Computed properties of SrNiSnN (P4/nmm)

SrNiSnN was derived from SrNiGeN (P4/nmm) by replacing Ge by Sn.

We optimised the atoms and lattice with plane-wave r2SCAN in our DFT code, keeping the symmetry. For comparison we relaxed it with PBEsol (our DFT code) and the machine-learned potential SevenNet-0.

Computing times, on virtual CPUs of a shared AMD EPYC server
Method | k-points | One run
r2SCAN (our DFT code) | 9×9×4 | 40 s on 1 CPU
PBEsol (our DFT code) | 9×9×4 | 29 s on 1 CPU
OFR2 (VASP) | 9×9×4 | not given
r2SCAN+rVV10 (our DFT code) | 9×9×4 | 27 s on 1 CPU
HSE06 (our DFT code) | 7×7×3 | 74 s on 2 CPUs
HSEsol+SOC (our DFT code) | 7×7×3 | 1.7 min on 12 CPUs
SevenNet-0 | n/a | under 1 s on 1 CPU
PBEsol+DMFT (w2dynamics) | 10×10×4 | not given
One run is the wall time to compute the 8-atom cell from scratch, at fixed geometry with those k-points, plus any analysis of its bands, orbitals and charges, which differs between methods. DMFT's k-points and times are for primitive cells, which can have fewer atoms, and one run covers its bands and all the iterations of its loop.

The properties listed below are for a state with no moment on Ni. The resistivity is only the part that phonons cause in a perfect, ordered crystal, by the Boltzmann equation with harmonic phonons and no thermal expansion. In tests, half of 74 compounds measured 1.1 to 2 times r2SCAN's value, or 1.2 to 2.1 times PBEsol's, in part from their defects. A quarter measured more, carbides often several times as much, and a few about a third less than was computed. The mean over directions is the inverse of the mean conductivity, and is near a polycrystal's value.

The crystal is tetragonal (P4/nmm). Its primitive cell in POSCAR format:
SrNiSnN
1.0
3.8392 0 0
0 3.8392 0
0 0 9.9936
N Ni Sn Sr
2 2 2 2
Direct
0.5 0 0.6323
0 0.5 0.3677
0 0 0
0.5 0.5 0
0.5 0 0.8367
0 0.5 0.1633
0.5 0 0.3771
0 0.5 0.6229

Property | Method and value
Formation energy (eV/atom) | r2SCAN gives −0.462, PBEsol gives −0.450, SevenNet-0 gives −0.287
Volume per atom (Å³) | r2SCAN gives 18.41, PBEsol gives 17.99, SevenNet-0 gives 18.61
Resistivity from phonons at 300 K (mean over directions), in μΩ cm | PBEsol gives 40.1
Bulk modulus (GPa) | PBEsol gives 91, SevenNet-0 gives 81

It has no band gap in r2SCAN. It has none in HSE06 or HSEsol+SOC either. Dynamical mean-field theory (PBEsol+DMFT in w2dynamics; U = 8.9 eV and J = 0.93 eV on Ni d; a static U of 6 eV on N p) describes the paramagnet at 600 K. Such results depend on U and J, and some true Mott insulators stay metals. The paramagnet is a Fermi liquid. It has a mass enhancement of 1.0 and no large unscreened d moment.

At 0 K, r2SCAN finds an imaginary vibration in a supercell of 256 atoms, which may only come from too few k-points, though PBEsol finds no imaginary vibration in a supercell of 256 atoms.